Crystal record: SrCu2Al (P63/mmc)

SrCu2Al was derived from BaCu2Al (P63/mmc) by replacing Ba by Sr.

Structure relaxed by r2SCAN in a DFT program. Relaxed separately: the hybrid HSE06, PBEsol and the machine-learned potential PET-OMat-S.

Computing times, on virtual CPUs of a shared AMD EPYC server
Method | k-points | One run
r2SCAN | 10×10×3 | 44 s on 1 CPU
PBEsol | 10×10×3 | 21 s on 1 CPU
r2SCAN+D3(BJ)-ATM | 10×10×3 | 28 s on 1 CPU
HSE06 | 8×8×3 | 45 s on 6 CPUs
PET-OMat-S | n/a | under 1 s on 1 CPU
One run is the wall time to compute the 8-atom cell from scratch, at fixed geometry with those k-points, plus any analysis of its bands, orbitals and charges, which differs between methods.

The resistivity is only the part that phonons cause in a perfect, ordered crystal, by the Boltzmann equation with harmonic phonons and no thermal expansion. In tests, half of 74 compounds measured 1.1 to 2 times r2SCAN's value, or 1.2 to 2.1 times PBEsol's, in part from their defects. A quarter measured more, carbides often several times as much, and a few about a third less than was computed. The mean over directions is the inverse of the mean conductivity, and is near a polycrystal's value. HSE06 tends to make a metal's bands too wide and its moments too large, so a GGA is often nearer to measurement. The density of states is a broadened average over interpolated bands, and can be 20% or more from the value at the Fermi level itself.

{"space_group": "P63/mmc (No. 194)", "abc_angstrom": [4.266, 4.266, 10.738], "angles": [90, 90, 120], "sites": [["Al", "2a", 0, 0, 0], ["Cu", "4f", 0.6667, 0.3333, 0.0306], ["Sr", "2c", 0.3333, 0.6667, 0.25]]}

Property | r2SCAN | HSE06 | PBEsol | PET-OMat-S
Formation energy (eV/atom) | −0.262 | −0.238 | −0.223 | −0.240
Volume per atom (Å³) | 21.16 | 21.75 | 20.65 | 21.46
Resistivity from phonons at 300 K (mean over directions), in μΩ cm | 10.4 | n/a | 10.3 | n/a
Bulk modulus (GPa) | n/a | n/a | 58 | 52
Density of states at E_F (states/eV per atom) | 0.43 | 0.37 | 0.47 | n/a
Shear modulus (GPa) | n/a | n/a | 27 | 24

It has no band gap in r2SCAN. It has none in HSE06 either.

At 0 K, r2SCAN finds no imaginary vibration in a supercell of 256 atoms.